Relaxed structures: GeS2

Superlattices of GeS2 and GeSe2 were built with (001) interfaces. Each has n planes of S and then n of Se, and n was varied. Each stands free: its atoms and lattice relaxed, so the two kinds of layer share one in-plane lattice. The two pure crystals are given unstrained, in the same structure.

GeSeS (P-4m2), 2 + 2 superlattice, relaxed in rev-vdW-DF2 (VASP):
{"group": "P-4m2", "cell": {"a": 3.61, "c": 11.009}, "sites": [["Ge", "1b", 0.5, 0.5, 0], ["Ge", "1d", 0, 0, 0.5], ["S", "2g", 0, 0.5, 0.6275], ["Se", "2g", 0, 0.5, 0.142]]}

GeSeS (P-4m2), 2 + 2 superlattice, relaxed in LDA (GPAW):
{"group": "P-4m2", "cell": {"a": 3.556, "c": 10.511}, "sites": [["Ge", "1b", 0.5, 0.5, 0], ["Ge", "1d", 0, 0, 0.5], ["S", "2g", 0, 0.5, 0.6328], ["Se", "2g", 0, 0.5, 0.1469]]}

GeSeS (Pmmn), 4 + 4 superlattice, relaxed in rev-vdW-DF2 (VASP):
{"group": "Pmmn", "origin": 2, "cell": {"a": 3.61, "b": 3.612, "c": 21.983}, "sites": [["Ge", "2a", 0.25, 0.25, 0.1306], ["Ge", "2a", 0.25, 0.25, 0.6192], ["S", "2b", 0.25, 0.75, 0.317], ["S", "2b", 0.25, 0.75, 0.5556], ["Se", "2b", 0.25, 0.75, 0.0592], ["Se", "2b", 0.25, 0.75, 0.7984]]}

GeSe2 (P42/nmc), relaxed in r2SCAN+D3(BJ) (VASP):
{"group": "P4_2/nmc", "origin": 2, "cell": {"a": 3.675, "c": 11.362}, "sites": [["Ge", "2a", 0.25, 0.75, 0.25], ["Se", "4d", 0.25, 0.25, 0.3832]]}

GeSe2 (P42/nmc), relaxed in rev-vdW-DF2 (VASP):
{"group": "P4_2/nmc", "origin": 2, "cell": {"a": 3.723, "c": 11.09}, "sites": [["Ge", "2a", 0.25, 0.75, 0.25], ["Se", "4d", 0.25, 0.25, 0.389]]}
